Relaxed structures: MoSTe

One point defect at a time was put into a sheet of strained MoSTe: S vacancy; Mo vacancy; Te vacancy. The perfect cell has 36 atoms. Its lattice was held, and the atoms relaxed.

A sheet of MoSTe, under +1% of biaxial strain in its plane, relaxed in PBE (GPAW):
36
Lattice="0 11.7749 0 -10.1973 -5.8874 0 0 0 16.3898" pbc="T T F"
S -8.498 -4.906 6.519
S -6.798 -1.962 6.519
S -3.399 -1.962 6.519
S -8.498 0.981 6.519
S -5.099 0.981 6.519
S -1.7 0.981 6.519
S -6.798 3.925 6.519
S -3.399 3.925 6.519
S 0 3.925 6.519
S -5.099 6.869 6.519
S -1.7 6.869 6.519
S 0 9.812 6.519
Mo -6.798 -3.925 7.982
Mo -8.498 -0.981 7.982
Mo -5.099 -0.981 7.982
Mo -1.7 -0.981 7.982
Mo -6.798 1.962 7.982
Mo -3.399 1.962 7.982
Mo 0 1.962 7.982
Mo -8.498 4.906 7.982
Mo -5.099 4.906 7.982
Mo -1.7 4.906 7.982
Mo -3.399 7.85 7.982
Mo 0 7.85 7.982
Te -8.498 -4.906 9.867
Te -6.798 -1.962 9.867
Te -3.399 -1.962 9.867
Te -8.498 0.981 9.867
Te -5.099 0.981 9.867
Te -1.7 0.981 9.867
Te -6.798 3.925 9.867
Te -3.399 3.925 9.867
Te 0 3.925 9.867
Te -5.099 6.869 9.867
Te -1.7 6.869 9.867
Te 0 9.812 9.867

A neutral S vacancy in a sheet of MoSTe, under +1% of biaxial strain in its plane, 36-atom cell, relaxed in PBE (GPAW):
35
Lattice="0 11.7749 0 -10.1973 -5.8874 0 0 0 16.3898" pbc="T T F"
S -10.18 -1.998 6.527
S -6.816 -1.998 6.527
S -3.38 -1.952 6.526
S -8.498 0.96 6.526
S -5.099 0.981 6.502
S -1.659 0.984 6.527
S -3.418 3.936 6.526
S -10.175 3.958 6.527
S -6.82 3.958 6.527
S -5.139 6.871 6.527
S -1.7 6.869 6.502
Mo -6.771 -3.909 8.001
Mo -8.498 -1.018 7.986
Mo -5.101 -0.973 7.973
Mo -1.668 -0.963 7.986
Mo -6.79 1.961 7.973
Mo -3.405 1.956 7.973
Mo -0.028 1.978 8.001
Mo -8.498 4.874 8.001
Mo -5.13 4.925 7.986
Mo -1.697 4.914 7.973
Mo -3.394 7.844 7.973
Mo -0.008 7.848 7.973
Te -8.498 -4.906 9.794
Te -3.395 -1.96 9.847
Te -8.498 0.976 9.847
Te -3.404 3.928 9.847
Te -6.787 -1.969 9.881
Te -5.099 0.981 9.862
Te -1.7 0.994 9.881
Te -10.187 3.918 9.881
Te -6.809 3.918 9.881
Te -0.011 3.919 9.881
Te -5.098 6.881 9.881
Te -1.7 6.869 9.862

A neutral Mo vacancy in a sheet of MoSTe, under +1% of biaxial strain in its plane, 36-atom cell, relaxed in PBE (GPAW):
35
Lattice="0 11.7749 0 -10.1973 -5.8874 0 0 0 16.3898" pbc="T T F"
S -6.814 -1.971 6.524
S -1.827 0.907 6.493
S -3.384 3.916 6.524
S 0 4.073 6.493
S -8.37 6.795 6.493
S 0 9.83 6.524
S -8.489 1.047 6.553
S -5.16 0.956 6.553
S -6.745 3.885 6.553
S -5.037 6.843 6.553
S -1.708 6.935 6.553
S -3.452 9.772 6.553
Mo -1.757 -0.972 7.919
Mo -8.535 -0.936 7.919
Mo -3.42 1.908 7.919
Mo -8.44 4.916 7.919
Mo -1.663 4.951 7.919
Mo -6.778 7.796 7.919
Mo -5.12 -0.994 8.013
Mo -6.798 1.962 8.035
Mo -5.077 4.894 8.013
Mo -3.399 7.85 8.035
Mo 0 7.875 8.013
Te -8.556 -4.873 9.837
Te -6.844 -1.989 9.84
Te -1.641 1.015 9.837
Te -3.354 3.899 9.84
Te 0 3.858 9.837
Te 0 9.865 9.84
Te -3.389 -1.941 9.901
Te -8.511 0.962 9.901
Te -5.075 0.979 9.901
Te -6.809 3.947 9.901
Te -1.686 6.849 9.901
Te -5.123 6.867 9.901

A neutral Te vacancy in a sheet of MoSTe, under +1% of biaxial strain in its plane, 36-atom cell, relaxed in PBE (GPAW):
35
Lattice="0 11.7749 0 -10.1973 -5.8874 0 0 0 16.3898" pbc="T T F"
S -8.498 -4.906 6.381
S -6.788 -2.002 6.511
S -1.67 1.009 6.511
S -10.158 3.936 6.511
S -6.837 3.936 6.511
S -0.01 3.886 6.511
S -5.128 6.897 6.511
S -3.401 -1.964 6.555
S -8.498 0.984 6.555
S -5.099 0.981 6.557
S -3.397 3.924 6.555
S -1.7 6.869 6.557
Mo -10.088 -3.988 7.93
Mo -6.908 -3.988 7.93
Mo -8.498 5.032 7.93
Mo -8.498 -1.027 7.97
Mo -5.117 -0.993 8.01
Mo -1.66 -0.959 7.97
Mo -6.799 1.984 8.01
Mo -3.38 1.952 8.01
Mo -5.138 4.929 7.97
Mo -1.681 4.895 8.01
Mo -3.418 7.84 8.01
Mo 0.001 7.872 8.01
Te -10.14 -2.061 9.86
Te -6.856 -2.061 9.86
Te -3.377 -1.949 9.869
Te -8.498 0.955 9.869
Te -5.099 0.981 9.892
Te -1.585 0.981 9.86
Te -3.422 3.938 9.869
Te -10.141 4.024 9.86
Te -6.855 4.024 9.86
Te -5.213 6.868 9.86
Te -1.7 6.869 9.892
